Relaxed structures: PbMnF6

In PbMnF6, every Mn atom was replaced by Mo, Ru or W. Each began in the structure of PbMnF6, and the atoms and the lattice relaxed within its symmetry.

PbMnF6 (R-3), spin-polarized, relaxed in HSEsol:
{"group": "R-3", "cell": {"a": 5.498, "c": 14.61}, "sites": [["F", "18f", 0.0119, 0.2715, 0.5709], ["Mn", "3b", 0, 0, 0.5], ["Pb", "3a", 0, 0, 0]]}

PbMoF6 (R-3), spin-polarized, relaxed in PBEsol:
{"group": "R-3", "cell": {"a": 5.852, "c": 15.303}, "sites": [["F", "18f", 0.0426, 0.6239, 0.2409], ["Mo", "3b", 0, 0, 0.5], ["Pb", "3a", 0, 0, 0]]}

PbMoF6 (R-3), spin-polarized, relaxed in r2SCAN (doubtful: it relaxed to a cell whose proportions differ from the given one's by over 8%):
{"group": "R-3", "cell": {"a": 5.402, "c": 15.913}, "sites": [["F", "18f", 0.0145, 0.718, 0.4256], ["Mo", "3b", 0, 0, 0.5], ["Pb", "3a", 0, 0, 0]]}

PbRuF6 (R-3), spin-polarized, relaxed in r2SCAN:
{"group": "R-3", "cell": {"a": 5.339, "c": 15.321}, "sites": [["F", "18f", 0.0283, 0.3918, 0.0925], ["Pb", "3a", 0, 0, 0], ["Ru", "3b", 0, 0, 0.5]]}

PbWF6 (R-3), relaxed in PBEsol:
{"group": "R-3", "cell": {"a": 5.512, "c": 16.237}, "sites": [["F", "18f", 0.0113, 0.7225, 0.5725], ["Pb", "3a", 0, 0, 0], ["W", "3b", 0, 0, 0.5]]}

PbWF6 (R-3), relaxed in r2SCAN:
{"group": "R-3", "cell": {"a": 5.305, "c": 16.408}, "sites": [["F", "18f", 0.0167, 0.3008, 0.4271], ["Pb", "3a", 0, 0, 0], ["W", "3b", 0, 0, 0.5]]}

PbRuF6 (R-3), held on the lattice of PbMnF6, spin-polarized, relaxed in PBEsol:
{"group": "R-3", "cell": {"a": 5.375, "c": 14.667}, "sites": [["F", "18f", 0.0268, 0.6326, 0.0909], ["Pb", "3a", 0, 0, 0], ["Ru", "3b", 0, 0, 0.5]]}

PbRuF6 (R-3), held on the lattice of PbMnF6, spin-polarized, relaxed in r2SCAN:
{"group": "R-3", "cell": {"a": 5.239, "c": 14.675}, "sites": [["F", "18f", 0.0119, 0.6116, 0.0905], ["Pb", "3a", 0, 0, 0], ["Ru", "3b", 0, 0, 0.5]]}
